Relaxed structures: CuNbO3

Films of CuNbO3 with (010) faces were cut to different thicknesses. Each has the bulk's composition, and bare surfaces. Indices refer to the conventional cell of the ordered crystal (P-1). The in-plane lattice was held at the bulk's, and all atoms relaxed.

CuNbO3 (P-1), relaxed in PBEsol:
{"group": "P-1", "cell": {"a": 5.204, "b": 5.256, "c": 5.431, "alpha": 98.83, "beta": 105.03, "gamma": 116.04}, "sites": [["Cu", "2i", 0.2289, 0.2818, 0.0804], ["Nb", "2i", 0.1632, 0.8167, 0.4628], ["O", "2i", 0.0601, 0.416, 0.3039], ["O", "2i", 0.2105, 0.1741, 0.7296], ["O", "2i", 0.4133, 0.0758, 0.2968]]}

CuNbO3 (P-1), relaxed in r2SCAN+D3(BJ)-ATM:
{"group": "P-1", "cell": {"a": 5.234, "b": 5.265, "c": 5.427, "alpha": 99.51, "beta": 105.14, "gamma": 117.28}, "sites": [["Cu", "2i", 0.2474, 0.2919, 0.0887], ["Nb", "2i", 0.1563, 0.8137, 0.454], ["O", "2i", 0.0514, 0.4099, 0.2974], ["O", "2i", 0.2246, 0.192, 0.728], ["O", "2i", 0.4125, 0.0691, 0.293]]}

The (010) surface of CuNbO3 (P-1), 4.5 Å film, relaxed in r2SCAN:
10
Lattice="5.4763 0.0306 0 -1.3345 5.0439 0 0 0 16.747" pbc="T T F"
O 2.21 1.376 6.438
Cu 0.666 2.262 6.95
O 4.421 2.975 7.398
Nb 3.286 1.251 7.875
O 5.278 0.727 8.191
O 1.847 4.543 8.556
Nb 3.839 4.019 8.872
O 2.704 2.294 9.349
Cu 0.983 2.977 9.797
O -0.561 3.863 10.308

The (010) surface of CuNbO3 (P-1), 4.5 Å film, relaxed in PBEsol:
10
Lattice="5.4307 0.0001 0 -1.3513 5.0247 0 0 0 16.747" pbc="T T F"
O 2.181 1.369 6.424
Cu 0.675 2.25 7.013
O 4.384 2.944 7.393
Nb 3.248 1.231 7.871
O 5.236 0.717 8.243
O 1.801 4.485 8.504
Nb 3.789 3.972 8.876
O 2.654 2.259 9.354
Cu 0.932 2.952 9.734
O -0.575 3.834 10.323

The (010) surface of CuNbO3 (P-1), 4.5 Å film, relaxed in r2SCAN+D3(BJ)-ATM:
10
Lattice="5.4256 -0.011 0 -1.3605 5.0542 0 0 0 16.747" pbc="T T F"
O 2.185 1.361 6.428
Cu 0.656 2.274 6.94
O 4.373 2.958 7.403
Nb 3.246 1.22 7.874
O -0.187 0.721 8.233
O 1.781 4.506 8.514
Nb 3.773 3.995 8.873
O 2.647 2.258 9.344
Cu 0.939 2.953 9.807
O -0.591 3.866 10.319

The (010) surface of CuNbO3 (P-1), 9.0 Å film, relaxed in r2SCAN:
20
Lattice="5.4763 0.0306 0 -1.3345 5.0439 0 0 0 21.2455" pbc="T T F"
O 2.235 1.573 6.453
Cu 0.739 2.489 7.059
O 4.487 2.961 7.605
Nb 3.395 1.232 7.781
O 1.979 4.386 8.084
O -0.062 0.669 8.631
Nb 3.695 3.991 9.093
O 2.762 1.999 9.376
Cu 0.88 2.094 9.807
O -0.363 3.433 10.372
O 2.837 4.426 10.873
Cu 2.928 0.72 11.439
O 1.046 0.815 11.869
Nb 4.255 3.898 12.153
O 3.871 2.146 12.615
O 0.494 3.473 13.161
Nb 0.413 1.582 13.465
O 3.463 4.928 13.641
Cu 3.069 0.326 14.187
O 1.573 1.241 14.793

The (010) surface of CuNbO3 (P-1), 9.0 Å film, relaxed in PBEsol:
20
Lattice="5.4307 0.0001 0 -1.3513 5.0247 0 0 0 21.2455" pbc="T T F"
O 2.197 1.551 6.467
Cu 0.766 2.518 7.152
O 4.429 2.909 7.629
Nb 3.34 1.19 7.809
O 1.896 4.311 8.076
O -0.103 0.657 8.623
Nb 3.602 3.923 9.108
O 2.709 1.95 9.421
Cu 0.818 2.04 9.791
O -0.374 3.411 10.361
O 2.784 4.392 10.884
Cu 2.943 0.739 11.455
O 1.052 0.829 11.825
Nb 4.238 3.881 12.137
O 3.864 2.121 12.622
O 0.514 3.493 13.169
Nb 0.421 1.588 13.437
O 3.412 4.894 13.616
Cu 2.995 0.26 14.093
O 1.564 1.228 14.778

The (010) surface of CuNbO3 (P-1), 9.0 Å film, relaxed in r2SCAN+D3(BJ)-ATM:
20
Lattice="5.4256 -0.011 0 -1.3605 5.0542 0 0 0 21.2455" pbc="T T F"
O 2.221 1.533 6.464
Cu 0.773 2.525 7.099
O 4.446 2.921 7.618
Nb 3.373 1.18 7.792
O 1.925 4.334 8.074
O -0.049 0.661 8.634
Nb 3.646 3.945 9.091
O 2.732 1.946 9.389
Cu 0.852 2.085 9.851
O -0.369 3.459 10.381
O 2.76 4.381 10.864
Cu 2.9 0.7 11.394
O 1.02 0.84 11.857
Nb 4.171 3.884 12.154
O 3.801 2.125 12.612
O 0.467 3.506 13.172
Nb 0.379 1.606 13.453
O 3.371 4.908 13.627
Cu 2.978 0.261 14.147
O 1.531 1.253 14.782

The (010) surface of CuNbO3 (P-1), 13.5 Å film, relaxed in r2SCAN:
30
Lattice="5.4763 0.0306 0 -1.3345 5.0439 0 0 0 25.744" pbc="T T F"
O 2.275 1.548 6.467
Cu 0.771 2.454 7.057
O 4.528 2.942 7.608
Nb 3.441 1.211 7.791
O 2.026 4.365 8.093
O -0.018 0.65 8.654
Nb 3.739 3.968 9.098
O 2.813 1.982 9.383
Cu 0.953 2.049 9.842
O -0.29 3.405 10.341
O 2.911 4.403 10.907
Cu 2.948 0.648 11.544
O 1.093 0.708 12.04
Nb 4.362 3.882 12.13
O 4.001 2.067 12.593
O 0.632 3.367 13.151
Nb 0.271 1.552 13.614
O 3.54 4.726 13.704
Cu 1.685 4.786 14.2
O 1.722 1.031 14.837
O 4.923 2.029 15.403
Cu 3.68 3.385 15.902
O 1.82 3.453 16.361
Nb 0.894 1.466 16.646
O -0.826 4.754 17.09
O 2.606 1.069 17.651
Nb 1.192 4.223 17.953
O 0.105 2.492 18.136
Cu 3.862 2.98 18.687
O 2.358 3.886 19.277

The (010) surface of CuNbO3 (P-1), 13.5 Å film, relaxed in PBEsol:
30
Lattice="5.4307 0.0001 0 -1.3513 5.0247 0 0 0 25.744" pbc="T T F"
O 2.211 1.584 6.445
Cu 0.755 2.522 7.105
O 4.444 2.942 7.623
Nb 3.366 1.223 7.778
O 1.912 4.338 8.055
O -0.089 0.672 8.62
Nb 3.582 3.947 9.11
O 2.732 1.966 9.389
Cu 0.872 2.052 9.733
O -0.324 3.393 10.302
O 2.884 4.408 10.914
Cu 2.912 0.582 11.559
O 1.117 0.742 12.095
Nb -1 3.865 12.097
O 3.964 2.031 12.535
O 0.6 3.349 13.209
Nb 0.134 1.515 13.647
O 3.447 4.638 13.649
Cu 1.652 4.798 14.185
O 1.68 0.972 14.83
O 4.889 1.987 15.442
Cu 3.692 3.327 16.011
O 1.833 3.414 16.355
Nb 0.982 1.433 16.634
O -0.777 4.708 17.124
O 2.652 1.042 17.689
Nb 1.198 4.157 17.966
O 0.12 2.438 18.121
Cu 3.809 2.858 18.639
O 2.353 3.796 19.299

The (010) surface of CuNbO3 (P-1), 13.5 Å film, relaxed in r2SCAN+D3(BJ)-ATM:
30
Lattice="5.4256 -0.011 0 -1.3605 5.0542 0 0 0 25.744" pbc="T T F"
O 2.191 1.424 6.531
Cu 0.723 2.385 7.133
O 4.42 2.828 7.659
Nb 3.345 1.08 7.861
O 1.901 4.239 8.144
O -0.077 0.572 8.708
Nb 3.632 3.84 9.129
O 2.707 1.877 9.438
Cu 0.842 1.862 10.055
O -0.34 3.366 10.376
O 2.783 4.292 10.953
Cu 2.921 0.606 11.565
O 1.011 0.718 11.955
Nb 4.245 3.825 12.143
O 3.928 2.011 12.628
O 0.621 3.388 13.116
Nb 0.304 1.574 13.601
O 3.538 4.681 13.789
Cu 1.628 4.793 14.179
O 1.766 1.107 14.791
O -0.536 2.045 15.368
Cu 3.707 3.537 15.689
O 1.842 3.523 16.306
Nb 0.917 1.559 16.615
O -0.799 4.838 17.036
O 2.648 1.16 17.6
Nb 1.204 4.32 17.883
O 0.128 2.572 18.085
Cu 3.826 3.014 18.611
O 2.358 3.975 19.213

The (010) surface of CuNbO3 (P-1), 18.0 Å film, relaxed in r2SCAN:
40
Lattice="5.4763 0.0306 0 -1.3345 5.0439 0 0 0 30.2425" pbc="T T F"
O 2.353 1.599 6.436
Cu 0.849 2.505 7.028
O 4.608 2.989 7.586
Nb 3.523 1.26 7.756
O 2.106 4.411 8.057
O 0.062 0.691 8.631
Nb 3.805 4.015 9.076
O 2.889 2.019 9.349
Cu 1.036 2.1 9.804
O -0.216 3.434 10.318
O 2.993 4.44 10.881
Cu 3.002 0.649 11.517
O 1.171 0.727 12.061
Nb -1.022 3.872 12.107
O 4.062 2.084 12.562
O 0.683 3.369 13.167
Nb 0.285 1.552 13.619
O 3.576 4.734 13.654
Cu 1.759 4.795 14.183
O 1.779 0.998 14.807
O -0.463 1.981 15.436
Cu 3.699 3.259 16.059
Nb 1.031 1.427 16.624
O 1.882 3.32 16.589
O -0.702 4.654 17.076
O 2.73 0.926 17.68
Nb 1.003 4.151 18.136
O 0.145 2.253 18.182
Cu 3.79 2.36 18.726
O 2.465 3.614 19.362
O 0.197 4.589 19.925
Cu 0.28 0.879 20.438
O 3.903 0.991 20.894
Nb 1.652 4.039 21.166
O 1.254 2.288 21.611
O 3.351 3.643 22.185
Nb 3.269 1.75 22.486
O 2.184 0.021 22.657
Cu 0.466 0.474 23.215
O 4.439 1.411 23.807

The (010) surface of CuNbO3 (P-1), 18.0 Å film, relaxed in PBEsol:
40
Lattice="5.4307 0.0001 0 -1.3513 5.0247 0 0 0 30.2425" pbc="T T F"
O 2.189 1.618 6.423
Cu 0.727 2.551 7.075
O 4.42 2.971 7.605
Nb 3.346 1.254 7.754
O 1.883 4.368 8.041
O -0.114 0.693 8.58
Nb 3.543 3.975 9.097
O 2.718 1.995 9.371
Cu 0.852 2.052 9.686
O -0.32 3.414 10.258
O 2.914 4.446 10.904
Cu 2.912 0.584 11.546
O 1.13 0.786 12.093
Nb -0.895 3.916 12.054
O 3.987 2.066 12.503
O 0.619 3.357 13.213
O 3.478 4.641 13.605
Nb 0.055 1.521 13.663
Cu 1.704 4.826 14.121
O 1.722 0.961 14.767
O -0.434 1.996 15.476
Cu 3.664 3.155 16.121
Nb 1.233 1.435 16.579
O 1.89 3.34 16.637
O -0.682 4.624 17.03
O 2.732 0.89 17.74
O 0.159 2.17 18.149
Nb 0.832 4.065 18.188
Cu 3.807 2.372 18.697
O 2.454 3.535 19.339
O 0.257 4.567 19.984
Cu 0.436 0.905 20.556
O 4.001 0.962 20.872
Nb 1.824 4.006 21.146
O 1.403 2.263 21.662
O 3.485 3.613 22.202
Nb 3.373 1.702 22.488
O 0.947 5.01 22.638
Cu 0.561 0.405 23.167
O 4.53 1.338 23.819

The (010) surface of CuNbO3 (P-1), 18.0 Å film, relaxed in r2SCAN+D3(BJ)-ATM:
40
Lattice="5.4256 -0.011 0 -1.3605 5.0542 0 0 0 30.2425" pbc="T T F"
O 2.206 1.349 6.577
Cu 0.741 2.315 7.186
O 4.435 2.75 7.711
Nb 3.358 1.002 7.908
O 1.913 4.161 8.19
O -0.065 0.493 8.756
Nb 3.643 3.762 9.18
O 2.716 1.797 9.484
Cu 0.852 1.796 10.09
O -0.338 3.285 10.435
O 2.784 4.21 10.999
Cu 2.908 0.506 11.601
O 1.009 0.639 12.004
Nb 4.232 3.732 12.204
O 3.908 1.921 12.678
O 0.599 3.3 13.177
Nb 0.289 1.472 13.632
O 3.52 4.613 13.82
Cu 1.638 4.639 14.287
O 1.784 1.012 14.79
O -0.503 1.957 15.453
Cu 3.708 3.373 15.955
O 1.826 3.399 16.423
Nb 0.992 1.497 16.61
O -0.678 4.724 17.066
O 2.798 1.037 17.565
Nb 1.114 4.28 18.038
O 0.272 2.33 18.238
Cu 3.798 2.452 18.641
O 2.562 3.803 19.243
O 0.259 4.738 19.807
Cu 0.429 1.173 20.152
O 3.991 1.162 20.758
Nb 1.703 4.25 21.062
O 1.346 2.477 21.487
O 3.433 3.851 22.052
Nb 3.348 1.956 22.335
O 2.272 0.208 22.531
Cu 0.54 0.654 23.057
O 4.501 1.609 23.665
